Trigonal CsNaZn2P2 from first principles

The starting structure is a calculated one from the Open Quantum Materials Database.

VASP relaxed the cell in r2SCAN, with PBE PAW potentials (Na_pv, P, Zn, Cs_sv), a 450 eV cutoff, Gaussian smearing of 0.02 eV. That geometry also served for the hybrid HSE06 (VASP).

Computing times, on virtual CPUs of a shared AMD EPYC server
Method | k-points | One run
r2SCAN (VASP) | 7×7×3 | not given
SCAN (GPAW) | 7×7×3 | 1.9 min on 4 CPUs
mTASK (VASP) | 7×7×3 | not given
HSE06 (VASP) | 4×4×2 | not given
RS-DDH (VASP) | 4×4×2 | not given
One run is the wall time to compute the 6-atom cell from scratch, at fixed geometry with those k-points, plus any analysis of its bands, orbitals and charges, which differs between methods. One run of RS-DDH (VASP) leaves out the run for its permittivity.

The formation energy's elemental references include orthorhombic P. For the thermal conductivity, force constants were fitted to randomly displaced supercells, with k-meshes of their own, for the phonons' Boltzmann equation with three-phonon, four-phonon and isotope scattering. The crystal is perfect, ordered and at its 0 K volume, and conduction and scattering by electrons are left out. With r2SCAN or PBEsol, half of about 90 measured crystals came within a fifth and nine in ten within a factor of 2, not counting the softest and most anharmonic, for which no value is given. Heat that tunnels between modes is added, by Wigner's formula. Where no program gave Born charges under r2SCAN, PBEsol's were used, which in eleven tests changed a value by up to 4%. A random alloy can conduct several times less than an ordered one, and tens of times less if its masses differ widely. A learned potential lacks long-range dipole forces, and is typically 10 to 25% from DFT.

{"space_group": "P-3m1 (No. 164)", "abc_angstrom": [4.05, 4.05, 10.063], "angles": [90, 90, 120], "sites": [["Na", "1b", 0, 0, 0.5], ["P", "2d", 0.6667, 0.3333, 0.289], ["Zn", "2d", 0.3333, 0.6667, 0.2956], ["Cs", "1a", 0, 0, 0]]}

At 0 K, PBEsol in the program VASP finds no imaginary vibration at the zone centre.

Band gap (eV): r2SCAN gives 0.91, HSE06 gives 1.34
Formation energy (eV/atom): r2SCAN gives −0.540
Volume per atom (Å³): r2SCAN gives 23.83
Mean lattice thermal conductivity at 300 K (W/(m K)): r2SCAN gives 3.16

In r2SCAN the gap is indirect; the valence edge is mainly P p; the conduction edge is mainly Cs d and Zn p. mTASK in the program VASP disagrees on the band gap, giving 2.03 eV. All-electron LDA in the program FLEUR disagrees on the band gap, giving 0.54 eV.